Relaxed structures: Mn3Fe3Pt2Ni2

The amount of Al in Mn3Fe3Pt2Ni2 was varied, by putting it in place of one Fe atom (next to 8 Fe and 4 Mn) in cells of 40 and 20 atoms. In each cell the atoms and the lattice relaxed.

Al substituting for Fe (next to 8 Fe and 4 Mn) in Mn3Fe3Pt2Ni2 (P4mm), 8.33% Al, spin-polarized, relaxed in PBEsol:
{"group": "I4mm", "cell": {"a": 5.428, "c": 33.462}, "sites": [["Al", "2a", 0, 0, 0.2488], ["Fe", "2a", 0, 0, 0.7503], ["Fe", "4b", 0, 0.5, 0.2494], ["Fe", "8c", 0.2415, 0.2415, 0.7039], ["Fe", "8c", 0.2478, 0.2478, 0.0949], ["Mn", "8c", 0.2432, 0.2432, 0.795], ["Mn", "8c", 0.2483, 0.2483, 0.4057], ["Mn", "8c", 0.2497, 0.2497, 0.0007], ["Ni", "2a", 0, 0, 0.0472], ["Ni", "2a", 0, 0, 0.4547], ["Ni", "2a", 0, 0, 0.5473], ["Ni", "2a", 0, 0, 0.954], ["Ni", "4b", 0, 0.5, 0.0472], ["Ni", "4b", 0, 0.5, 0.4544], ["Pt", "2a", 0, 0, 0.1514], ["Pt", "2a", 0, 0, 0.3471], ["Pt", "2a", 0, 0, 0.6486], ["Pt", "2a", 0, 0, 0.8507], ["Pt", "4b", 0, 0.5, 0.1501], ["Pt", "4b", 0, 0.5, 0.3485]]}

Al substituting for Fe (next to 8 Fe and 4 Mn) in Mn3Fe3Pt2Ni2 (P4mm), 16.7% Al, spin-polarized, relaxed in PBEsol:
20
Lattice="-2.6846 2.6846 0 -2.6846 -2.6846 0 2.6846 0 17.1875" pbc="T T T"
Mn -2.685 0 1.635
Mn 0 0 1.635
Pt -1.342 1.342 3.446
Pt -1.342 -1.342 3.488
Mn -2.685 0 5.382
Mn 0 0 5.382
Ni -1.342 -1.342 7.028
Ni -1.342 1.342 7.028
Mn -2.685 0 8.617
Mn 0 0 8.617
Ni -1.342 -1.342 10.203
Ni -1.342 1.342 10.2
Fe -2.685 0 11.822
Fe 0 0 11.822
Pt -1.342 -1.342 13.705
Pt -1.342 1.342 13.684
Fe -2.685 0 15.519
Fe 0 0 15.519
Fe -1.342 -1.342 17.17
Al -1.342 1.342 17.16
